LiZrPdIn (F-43m)

LiZrPdIn was built from LiTiPdIn (F-43m) by replacing Ti by Zr.

How was it computed?
We optimised the atoms and lattice with plane-wave r2SCAN in VASP, keeping the symmetry. We then ran the hybrid HSE06 (VASP) on the result. For comparison we relaxed it with PBEsol (Quantum ESPRESSO).

Computing times, on virtual CPUs of a shared Intel Xeon server
Method | k-points | One run
r2SCAN (VASP) | 8×8×8 | not given
PBEsol (Quantum ESPRESSO) | 8×8×8 | not given
SCAN (GPAW) | 8×8×8 | 2.1 min on 2 CPUs
TASK (GPAW) | 8×8×8 | 2.1 min on 2 CPUs
HSE06 (VASP) | 4×4×4 | not given
DD-RSH-CAM (VASP) | 4×4×4 | not given
One run is the wall time to compute the 4-atom cell from scratch, at fixed geometry with those k-points, plus any analysis of its bands, orbitals and charges, which differs between methods. One run of DD-RSH-CAM (VASP) leaves out the run for its permittivity.

A mobility here is the drift mobility that phonons alone allow, with no impurities, defects or alloy disorder; a Hall mobility can be 0.6 to 2 times that. It is from the Boltzmann equation at the r2SCAN geometry, with bands fitted to a separate HSE06 run and spin–orbit coupling added. The phonons and couplings are PBEsol's, as the program for them takes no meta-GGA. The phonons are adjusted to match the speeds of sound and zone-centre vibrations of r2SCAN (VASP), and PBEsol's permittivity is lowered by a rule tuned to measured ones. In tests with r2SCAN the mobility was 0.7 to 1.2 times the highest measured one for the purest crystals (Si, Ge, GaAs and InP). Across 33 crystals this ratio was typically 1.3, as it was with PBEsol, and between 0.8 and 5 in four cases out of five. A change of under about 10% can be numerical.

Where are the atoms?
Cubic, F-43m (No. 216), with a = 6.511 Å
Li 4a (0, 0, 0)
Zr 4c (1/4, 1/4, 1/4)
Pd 4b (0, 0, 1/2)
In 4d (1/4, 1/4, 3/4)

What does the calculation predict?
Property | r2SCAN | HSE06 | PBEsol
Band gap (eV) | 0.73 | 0.83 | 0.69
Formation energy (eV/atom) | −0.654 | n/a | −0.618
Volume per atom (Å³) | 17.25 | n/a | 16.82
Electron mobility at 300 K (mean over directions), in cm²/(V s) | 103.2 | n/a | n/a

In r2SCAN the gap is indirect; the valence edge is mainly Zr d; the conduction edge is mainly Pd d and Zr d.

What is known of its stability?
At 0 K, r2SCAN finds no imaginary vibration at the zone centre.